Crystal record: AgAlSO5 (C2/c)

This crystal was modelled from AgInSO5 (C2/c) by replacing In by Al.

Structure relaxed by r2SCAN in our DFT code. Also run on that structure: the hybrid HSE06 (VASP). Relaxed separately: PBEsol (our DFT code).

Computing times, on virtual CPUs of a shared AMD EPYC server
Method | k-points | One run
r2SCAN (our DFT code) | 5×5×4 | 48 s on 1 CPU
PBEsol (our DFT code) | 5×5×4 | 36 s on 1 CPU
r2SCAN+D3(BJ)-ATM (our DFT code) | 5×5×4 | 41 s on 1 CPU
r2SCAN-L (VASP) | 5×5×4 | not given
HSE06 (VASP) | 3×3×2 | not given
DD-RSH-CAM (our DFT code) | 3×3×2 | 76 s on 1 CPU
One run is the wall time to compute the 16-atom cell from scratch, at fixed geometry with those k-points, plus any analysis of its bands, orbitals and charges, which differs between methods. One run of DD-RSH-CAM (our DFT code) leaves out the run for its permittivity.

A machine-learned potential finds that this structure, once disturbed, distorts and gains at least 27 meV per atom. The formation energy's elemental references include the S8 molecule.

{"space_group": "C2/c (No. 15)", "abc_angstrom": [6.794, 8.594, 6.68], "angles": [90, 114.25, 90], "sites": [["O", "4e", 0, 0.0605, 0.75], ["O", "8f", 0.0858, 0.2158, 0.1229], ["O", "8f", 0.1738, 0.4171, 0.4015], ["S", "4e", 0, 0.3164, 0.25], ["Ag", "4e", 0, 0.6731, 0.25], ["Al", "4a", 0, 0, 0]]}

At 0 K, r2SCAN finds no imaginary vibration at the zone centre, though the machine-learned potential MACE-MPA-0 finds it unstable, with imaginary vibration at the zone centre (down to 115i cm⁻¹).

Property | Method and value
Band gap (eV) | r2SCAN gives 3.15, HSE06 gives 4.43, PBEsol gives 2.44
Formation energy (eV/atom) | r2SCAN gives −1.721, PBEsol gives −1.603
Volume per atom (Å³) | r2SCAN gives 11.11, PBEsol gives 11.10
Mean static permittivity | PBEsol gives 26.5

In r2SCAN the gap is indirect; the valence edge is mainly Ag d and O p; the conduction edge is mainly Ag s and O s. The hybrid DD-RSH-CAM in our DFT code disagrees on the band gap, giving 6.76 eV. The machine-learned potential MACE-MPA-0 disagrees on the volume per atom, giving 11.89 Å³.